Computed properties of MgZn2Sn3O6 (Fmm2)

This crystal was modelled from MgSnO2 (Cmc21; itself made from SnO by substitution) by replacing 66.7% of the Mg by Zn in an ordered pattern.

We optimised the atoms and lattice with plane-wave r2SCAN in our DFT code, keeping the symmetry. We then ran G0W0@r2SCAN (VASP) on the result. For comparison we relaxed it with PBEsol (our DFT code).

Computing times, on virtual CPUs of a shared AMD EPYC server
Method | k-points | One run
r2SCAN (our DFT code) | 6×6×6 | 1.8 min on 1 CPU
PBEsol (our DFT code) | 6×6×6 | 63 s on 1 CPU
r2SCAN (our DFT code, second run) | 6×6×6 | 47 s on 1 CPU
HSE06 (our DFT code) | 3×3×3 | 59 s on 1 CPU
G0W0@r2SCAN (VASP) | 2×2×2 | not given
One run is the wall time to compute the 12-atom cell from scratch, at fixed geometry with those k-points, plus any analysis of its bands, orbitals and charges, which differs between methods.

The G0W0@r2SCAN gap is rough, as its basis and k-mesh aren't fully converged.

data_MgZn2Sn3O6
_symmetry_space_group_name_H-M 'Fmm2'
_symmetry_Int_Tables_number 42
_cell_length_a 5.365
_cell_length_b 16.092
_cell_length_c 9
_cell_angle_alpha 90
_cell_angle_beta 90
_cell_angle_gamma 90
loop_
_atom_site_label
_atom_site_fract_x
_atom_site_fract_y
_atom_site_fract_z
O1 0.2503 0.0839 0.1615
O2 0.25 0.25 0.1611
Zn1 0 0.1662 0.0659
Mg1 0 0 0.5885
Sn1 0 0 0.2714
Sn2 0 0.3322 0.27

Property | Method and value
Band gap (eV) | r2SCAN gives 1.90, G0W0@r2SCAN gives 2.66, PBEsol gives 1.39
Formation energy (eV/atom) | r2SCAN gives −1.624, PBEsol gives −1.513
Volume per atom (Å³) | r2SCAN gives 16.19, PBEsol gives 16.19
Mean static permittivity | r2SCAN gives 9.8, PBEsol gives 10.6
Harmonic-mean electron mass (m_e) | r2SCAN gives 0.275, PBEsol gives 0.270
Harmonic-mean hole mass (m_e) | r2SCAN gives 0.70

In r2SCAN the gap is indirect. evGW0@r2SCAN in the program VASP has no result, as its cycles of GW didn't settle.

At 0 K, r2SCAN finds no imaginary vibration at the zone centre, though PBEsol finds almost no stiffness against one strain. Its r2SCAN energy of mixing from MgSnO2 and ZnSnO2 in the I4mm structure is +7 meV/atom.